Relaxed structures: Sb2S3

Sheets with different numbers of (001) layers were taken from layered Sb2S3, stacked as in the bulk. Each sheet stands free in vacuum, and its atoms and in-plane lattice relaxed.

A sheet of Sb2S3 (C2/m), 1 layer, relaxed in PBE+D3(BJ) (VASP):
10
Lattice="3.7847 0 0 -1.8923 6.9725 0 0 0 19.3727" pbc="T T F"
S 1.892 0.556 6.361
S 1.892 4.424 6.577
Sb 1.892 6.629 7.785
Sb 0 3.149 7.959
S 0 4.983 9.625
S 1.892 1.99 9.747
Sb 1.892 3.823 11.413
Sb 0 0.344 11.588
S 0 2.548 12.795
S 0 6.416 13.012

A sheet of Sb2S3 (C2/m), 2 layers, relaxed in PBE+D3(BJ) (VASP):
20
Lattice="3.7902 0 0 -1.8951 6.9893 0 0 0 28.3312" pbc="T T F"
S 1.895 0.555 6.349
S 1.895 4.443 6.573
Sb 1.895 6.651 7.773
Sb 0 3.169 7.952
S 0 4.996 9.623
S 1.895 2.019 9.738
Sb 1.895 3.858 11.417
Sb 0 0.39 11.511
S 0 2.567 12.792
S 0 6.37 12.867
S 1.895 1.506 15.464
S 1.895 5.308 15.539
Sb 0 0.496 16.82
Sb 0 4.018 16.914
S 0 5.857 18.593
S 1.895 2.879 18.708
Sb 1.895 4.707 20.379
Sb 0 1.224 20.559
S 0 3.433 21.759
S 1.895 0.331 21.982
